Magnetic moments of Ca2LaVO6 (P21/c)

The starting structure is that of Sr2LaSbO6 (P21/c), with Sb replaced by V, and Sr replaced by Ca.

Method
VASP relaxed the atoms and the lattice in PBE+U, with PBE PAW potentials (O, Ca_pv, V_pv, La), a 520 eV cutoff, Gaussian smearing of 0.05 eV, U = 3.25 eV on V d and 5×4×3 k-points along the computed cell's own vectors. r2SCAN was run once at that geometry, with no U, from the same starting spins. The spins are collinear and spin–orbit coupling is left out, so no moment has an orbital part. An atom's moment is the part within a sphere round it, so the atoms' moments needn't add up to the cell's.

Computing times, on virtual CPUs of a shared Intel Xeon server
Method | k-points | Work | Runs | Total CPU time
PBE+U (VASP) | 5×4×3 | 1 cell of 20 atoms, relaxed | 4 | 2.1 h
r2SCAN (VASP) | 5×4×3 | 1 cell of 20 atoms, fixed geometry | 1 | 83 min
A total includes any relaxation, mostly from another method's geometry, and further runs for band edges, spin states, other properties or references, whose cells and meshes can differ.

The PBE+U formation energy is against the pure elements, each relaxed by the same method but with no U on V. It includes the fitted corrections of Wang et al. (2021) that the Materials Project uses: −0.687 eV for each O and −1.700 eV for each V. In a test on known compounds, such values lay typically 0.05 eV per atom from measured enthalpies, and over 0.18 in one case of ten. It doesn't show whether the crystal is stable against other compounds.

Structure
The crystal is monoclinic (P21/c). Its 20-atom cell in POSCAR format:
Ca2LaVO6
1.0
5.5721 0 -0.0451
0 5.9364 0
-5.5181 0 8.1844
O Ca V La
12 4 2 2
Direct
0.7618 0.168 0.544
0.7618 0.332 0.044
0.2382 0.832 0.456
0.2382 0.668 0.956
0.0829 0.2307 0.9196
0.0829 0.2693 0.4196
0.9171 0.7693 0.0804
0.9171 0.7307 0.5804
0.3347 0.0674 0.7184
0.3347 0.4326 0.2184
0.6653 0.9326 0.2816
0.6653 0.5674 0.7816
0.2497 0.4482 0.7639
0.2497 0.0518 0.2639
0.7503 0.5518 0.2361
0.7503 0.9482 0.7361
0 0 0.5
0 0.5 0
0.5 0.5 0.5
0.5 0 0

Spin moments in μB, in the same order of atoms:
PBE+U: 0.00 0.00 0.00 0.00 0.00 0.00 0.00 0.00 0.00 0.00 0.00 0.00 0.00 0.00 0.00 0.00 0.00 0.00 0.00 0.00
r2SCAN: 0.00 0.00 0.00 0.00 0.00 0.00 0.00 0.00 0.00 0.00 0.00 0.00 0.00 0.00 0.00 0.00 0.00 0.00 0.00 0.00

Results
Net spin moment of the 20-atom cell: PBE+U gives 0.00 μB, r2SCAN gives 0.00 μB
Formation energy: PBE+U gives −3.132 eV/atom
Volume: PBE+U gives 13.46 Å³ per atom

In PBE+U the state given has no atom with a moment of 0.1 μB or more, and a gap at the computed k-points. Its spins started with sizes of 3 μB on V. The crystal was first relaxed from a start with parallel spins, and one other pattern of signs was then tried at that geometry. That ended with much the same moments as the first. An order that wasn't tried may lie lower. The relaxation kept the symmetry of the atoms and their starting spins. Any distortions of under 0.02 Å were then averaged out.